Relaxed structures: InGa2Al2As5

In InGa2Al2As5, one Al atom in 6 (site 1 of 2) was replaced by Si or Sn. All runs used one cell of 30 atoms, in which the atoms and the lattice relaxed.

InGa2Al2As5 (Cm), relaxed in PBEsol (GPAW):
{"group": "Cm", "cell": {"a": 7.059, "b": 4.077, "c": 16.819, "beta": 98.04}, "sites": [["Al", "2a", 0.0993, 0.5, 0.7978], ["Al", "2a", 0.2007, 0, 0.6024], ["As", "2a", 0.0498, 0.5, 0.6499], ["As", "2a", 0.1515, 0, 0.4548], ["As", "2a", 0.2533, 0.5, 0.2596], ["As", "2a", 0.3472, 0, 0.0415], ["As", "2a", 0.4484, 0.5, 0.845], ["Ga", "2a", 0.3022, 0.5, 0.4067], ["Ga", "2a", 0.4978, 0.5, 0.9933], ["In", "2a", 0.3997, 0, 0.1989]]}

Si substituting for Al (site 1 of 2) in InGa2Al2As5 (Cm), 1 in 6, relaxed in PBEsol (GPAW):
30
Lattice="-6.1377 -3.5436 0.0081 6.1262 -3.5237 -0.004 2.0295 1.1718 16.583" pbc="T T T"
As 0.009 -4.702 0.676
As -2.043 -1.197 0.666
As 2.03 -1.165 0.662
In -0.013 -4.715 3.31
In -2.055 -1.192 3.297
In 2.029 -1.177 3.292
As -4.092 -2.367 4.317
As -0.008 -2.354 4.313
As 4.075 -2.354 4.295
Ga -4.096 -2.372 6.771
Ga -0.014 -2.354 6.767
Ga 4.068 -2.358 6.754
As -2.045 -3.547 7.562
As 2.022 -3.54 7.555
As 6.12 -3.514 7.553
Al -2.067 -3.541 10.015
Al 2.037 -3.531 10.009
Al -0.012 -0.013 10.011
As -0.011 -4.714 10.842
As -2.053 -1.187 10.766
As 2.034 -1.178 10.762
Si -0.019 -4.718 13.242
Al -2.059 -1.191 13.204
Al 2.027 -1.182 13.2
As 1.986 -5.87 13.99
As -0.014 -2.406 13.99
As 4.113 -2.332 13.983
Ga 1.994 -5.883 16.486
Ga -0.021 -2.393 16.486
Ga 4.084 -2.349 16.48

Sn substituting for Al (site 1 of 2) in InGa2Al2As5 (Cm), 1 in 6, relaxed in PBEsol (GPAW):
30
Lattice="-6.1772 -3.5664 0.0046 6.1707 -3.5552 -0.0023 2.0496 1.1834 16.694" pbc="T T T"
As -0.013 -4.753 0.704
As 4.114 -4.727 0.709
As 2.073 -1.191 0.709
In -0.017 -4.755 3.338
In 4.106 -4.738 3.343
In 2.06 -1.193 3.343
As 2.048 -5.934 4.322
As -0.005 -2.377 4.322
As 4.113 -2.371 4.344
Ga -4.125 -2.381 6.783
Ga -0.009 -2.378 6.78
Ga 4.111 -2.372 6.798
As -2.066 -3.559 7.57
As 2.051 -3.561 7.563
As 0.001 -0.006 7.568
Al -2.086 -3.552 10.025
Al 2.071 -3.549 10.018
Al -0.003 -0.027 10.022
As -0.006 -4.749 10.718
As 4.108 -4.744 10.819
As 2.055 -1.188 10.819
Al -2.072 -1.2 13.28
Al 2.041 -1.191 13.278
Sn -0.011 -4.752 13.369
As -3.978 -2.475 14.168
As 3.961 -2.458 14.154
As -0.016 -2.204 14.166
Ga -4.11 -2.395 16.65
Ga -0.013 -2.358 16.647
Ga 4.088 -2.385 16.638
